Relaxed structures: Y3NiAlS7

In Y3NiAlS7, the spins of the Ni atoms were started parallel, alternating in sign from one plane of Ni to the next, or absent. Indices refer to the conventional cell of the ordered crystal (P63). The atoms, the lattice and the sizes of the moments relaxed in each state.

Y3NiAlS7 (P63), spins ferromagnetic, relaxed in PBE (VASP):
{"group": "P6_3", "cell": {"a": 9.552, "c": 6.193}, "sites": [["Al", "2b", "1/3", "2/3", 0.1494], ["Ni", "2a", 0, 0, 0.0555], ["S", "2b", "1/3", "2/3", 0.5119], ["S", "6c", 0.0889, 0.5675, 0.9946], ["S", "6c", 0.1006, 0.2308, 0.3192], ["Y", "6c", 0.1562, 0.3762, 0.7233]]}

Y3NiAlS7 (P63), spins alternating (0001) planes, relaxed in PBE (VASP):
{"group": "P6_3", "cell": {"a": 9.562, "c": 6.166}, "sites": [["Al", "2b", "1/3", "2/3", 0.3517], ["Ni", "2a", 0, 0, 0.44], ["S", "2b", "1/3", "2/3", 0.9881], ["S", "6c", 0.089, 0.5207, 0.5061], ["S", "6c", 0.1, 0.8693, 0.1816], ["Y", "6c", 0.1552, 0.7795, 0.7764]]}

Y3NiAlS7 (P63), no spin, relaxed in PBE (VASP):
{"group": "P6_3", "cell": {"a": 9.568, "c": 6.119}, "sites": [["Al", "2b", "1/3", "2/3", 0.1486], ["Ni", "2a", 0, 0, 0.0619], ["S", "2b", "1/3", "2/3", 0.5138], ["S", "6c", 0.089, 0.5702, 0.9948], ["S", "6c", 0.0971, 0.2287, 0.315], ["Y", "6c", 0.1525, 0.3742, 0.7248]]}
